Monoclinic ErFeGe2O7 from first principles

The starting structure is Materials Project mp-1213525.

VASP relaxed the atoms and the lattice in PBE+U, with PBE PAW potentials (O, Fe_pv, Ge_d, Er_3), a 520 eV cutoff, Gaussian smearing of 0.05 eV, U = 5.3 eV on Fe d and 4×4×4 k-points along the computed cell's own vectors. r2SCAN was run once at that geometry, with no U, from the same starting spins. The spins are collinear and spin–orbit coupling is left out, so no moment has an orbital part. An atom's moment is the part within a sphere round it, so the atoms' moments needn't add up to the cell's. In a test, such moments on V to Ni lay typically 0.2 to 0.4 μB from measured ordered moments. In a test, a search of spin orders like the one below ended with antiparallel spins for three in four known antiferromagnets, and with parallel ones for seven in eight ferromagnets.

Computing times, on virtual CPUs of a shared server
Method | k-points | Work | Runs | Total CPU time
PBE+U (VASP) | 4×4×4 | 1 cell of 22 atoms, relaxed | 5 | 3.6 h
r2SCAN (VASP) | 4×4×4 | 1 cell of 22 atoms, fixed geometry | 1 | 73 min
A total includes any relaxation, mostly from another method's geometry, and further runs for band edges, spin states, other properties or references, whose cells and meshes can differ.

The 4f electrons of Er are frozen in the core, as in Er³⁺, so no computed moment includes theirs. By Hund's rules the free ion has 9 μB, from spin and orbit together, and a crystal's field can lower that. The PBE+U formation energy is against the pure elements, each relaxed by the same method but with no U on Fe. It includes the fitted corrections of Wang et al. (2021) that the Materials Project uses: −0.687 eV for each O and −2.256 eV for each Fe. In a test on known compounds, such values lay typically 0.05 eV per atom from measured enthalpies, and over 0.18 in one case of ten. It doesn't show whether the crystal is stable against other compounds.

Property | Method and value
Net spin moment of the 22-atom cell, without the 4f electrons of Er | PBE+U gives 0.00 μB, r2SCAN gives 0.00 μB
Formation energy | PBE+U gives −2.490 eV/atom
Volume | PBE+U gives 12.75 Å³ per atom

In PBE+U the state given has antiparallel spins that cancel, and a gap at the computed k-points. Its spins started with sizes of 5 μB on Fe. The crystal was first relaxed from a start with parallel spins, and one other pattern of signs was then tried at that geometry. That lay 11 meV per atom of Fe below the first state, so it was relaxed in its turn and is the one given. The first had parallel spins, with a net moment of 10.00 μB for this cell. An order that wasn't tried may lie lower. The relaxation kept the symmetry of the atoms and their starting spins. Any distortions of under 0.02 Å were then averaged out.

The crystal is monoclinic (C2/m). Its 22-atom cell in extended XYZ format, in Å:
22
Lattice="5.4069 -4.3511 -0.0222 5.4069 4.3511 -0.0222 -2.9644 0 5.9745" pbc="T T T"
O 0.983 0 4.828
O 6.866 0 1.102
O 1.323 0 0.19
O 6.526 0 5.74
O 5.248 0 3.225
O 2.601 0 2.705
O 4.104 1.543 4.939
O 3.745 -1.543 0.991
O 3.745 1.543 0.991
O 4.104 -1.543 4.939
O 5.416 -2.923 2.357
O 2.434 2.923 3.573
O 2.434 -2.923 3.573
O 5.416 2.923 2.357
Fe 3.925 1.709 2.965
Fe 3.925 -1.709 2.965
Ge 4.792 0 5.481
Ge 3.058 0 0.449
Ge 0.831 0 3.057
Ge 7.018 0 2.873
Er 5.407 -2.582 -0.022
Er 5.407 2.582 -0.022

Spin moments in μB, without the 4f electrons of Er, in the same order of atoms:
PBE+U: 0.00 0.00 0.00 0.00 0.00 0.00 0.08 −0.08 0.08 −0.08 −0.09 0.09 −0.09 0.09 4.32 −4.32 0.00 0.00 0.00 0.00 −0.02 0.02
r2SCAN: 0.00 0.00 0.00 0.00 0.00 0.00 0.10 −0.10 0.10 −0.10 −0.12 0.12 −0.12 0.12 4.16 −4.16 0.00 0.00 0.00 0.00 −0.01 0.01